Relaxed structures: TaNiGe

In TaNiGe, every Ni atom was replaced by Pd or Ir. Each began in the structure of TaNiGe, and the atoms and the lattice relaxed within its symmetry.

TaNiGe (P-62m), relaxed in LDA (VASP):
{"group": "P-62m", "cell": {"a": 6.199, "c": 3.706}, "sites": [["Ge", "1a", 0, 0, 0], ["Ge", "2d", "1/3", "2/3", 0.5], ["Ni", "3g", 0, 0.7517, 0.5], ["Ta", "3f", 0, 0.4203, 0]]}

TaNiGe (P-62m), relaxed in optPBE-vdW (VASP):
{"group": "P-62m", "cell": {"a": 6.331, "c": 3.768}, "sites": [["Ge", "1a", 0, 0, 0], ["Ge", "2d", "1/3", "2/3", 0.5], ["Ni", "3g", 0, 0.7497, 0.5], ["Ta", "3f", 0, 0.4188, 0]]}

TaPdGe (P-62m), relaxed in r2SCAN (our DFT code):
{"group": "P-62m", "cell": {"a": 6.533, "c": 3.833}, "sites": [["Ge", "1a", 0, 0, 0], ["Ge", "2d", "1/3", "2/3", 0.5], ["Pd", "3g", 0, 0.7428, 0.5], ["Ta", "3f", 0, 0.4134, 0]]}

TaPdGe (P-62m), relaxed in PBEsol (our DFT code):
{"group": "P-62m", "cell": {"a": 6.5, "c": 3.814}, "sites": [["Ge", "1a", 0, 0, 0], ["Ge", "2d", "1/3", "2/3", 0.5], ["Pd", "3g", 0, 0.7435, 0.5], ["Ta", "3f", 0, 0.4141, 0]]}

TaPdGe (P-62m), relaxed in LDA (VASP):
{"group": "P-62m", "cell": {"a": 6.472, "c": 3.797}, "sites": [["Ge", "1a", 0, 0, 0], ["Ge", "2d", "1/3", "2/3", 0.5], ["Pd", "3g", 0, 0.7437, 0.5], ["Ta", "3f", 0, 0.4143, 0]]}

TaPdGe (P-62m), relaxed in optPBE-vdW (VASP):
{"group": "P-62m", "cell": {"a": 6.604, "c": 3.867}, "sites": [["Ge", "1a", 0, 0, 0], ["Ge", "2d", "1/3", "2/3", 0.5], ["Pd", "3g", 0, 0.742, 0.5], ["Ta", "3f", 0, 0.4129, 0]]}

TaIrGe (P-62m), relaxed in PBEsol (our DFT code):
{"group": "P-62m", "cell": {"a": 6.459, "c": 3.822}, "sites": [["Ge", "1a", 0, 0, 0], ["Ge", "2d", "1/3", "2/3", 0.5], ["Ir", "3g", 0, 0.7434, 0.5], ["Ta", "3f", 0, 0.4163, 0]]}

TaIrGe (P-62m), relaxed in LDA (VASP):
{"group": "P-62m", "cell": {"a": 6.449, "c": 3.808}, "sites": [["Ge", "1a", 0, 0, 0], ["Ge", "2d", "1/3", "2/3", 0.5], ["Ir", "3g", 0, 0.7432, 0.5], ["Ta", "3f", 0, 0.4162, 0]]}

TaIrGe (P-62m), relaxed in optPBE-vdW (VASP):
{"group": "P-62m", "cell": {"a": 6.564, "c": 3.859}, "sites": [["Ge", "1a", 0, 0, 0], ["Ge", "2d", "1/3", "2/3", 0.5], ["Ir", "3g", 0, 0.7408, 0.5], ["Ta", "3f", 0, 0.4157, 0]]}

TaIrGe (P-62m), held on the lattice of TaNiGe, relaxed in r2SCAN (our DFT code):
{"group": "P-62m", "cell": {"a": 6.261, "c": 3.727}, "sites": [["Ge", "1a", 0, 0, 0], ["Ge", "2d", "1/3", "2/3", 0.5], ["Ir", "3g", 0, 0.7444, 0.5], ["Ta", "3f", 0, 0.4166, 0]]}

TaIrGe (P-62m), held on the lattice of TaNiGe, relaxed in PBEsol (our DFT code):
{"group": "P-62m", "cell": {"a": 6.232, "c": 3.721}, "sites": [["Ge", "1a", 0, 0, 0], ["Ge", "2d", "1/3", "2/3", 0.5], ["Ir", "3g", 0, 0.7457, 0.5], ["Ta", "3f", 0, 0.417, 0]]}

TaIrGe (P-62m), held on the lattice of TaNiGe, relaxed in LDA (VASP):
{"group": "P-62m", "cell": {"a": 6.2, "c": 3.705}, "sites": [["Ge", "1a", 0, 0, 0], ["Ge", "2d", "1/3", "2/3", 0.5], ["Ir", "3g", 0, 0.7457, 0.5], ["Ta", "3f", 0, 0.4171, 0]]}

TaIrGe (P-62m), held on the lattice of TaNiGe, relaxed in optPBE-vdW (VASP):
{"group": "P-62m", "cell": {"a": 6.331, "c": 3.768}, "sites": [["Ge", "1a", 0, 0, 0], ["Ge", "2d", "1/3", "2/3", 0.5], ["Ir", "3g", 0, 0.7441, 0.5], ["Ta", "3f", 0, 0.4165, 0]]}
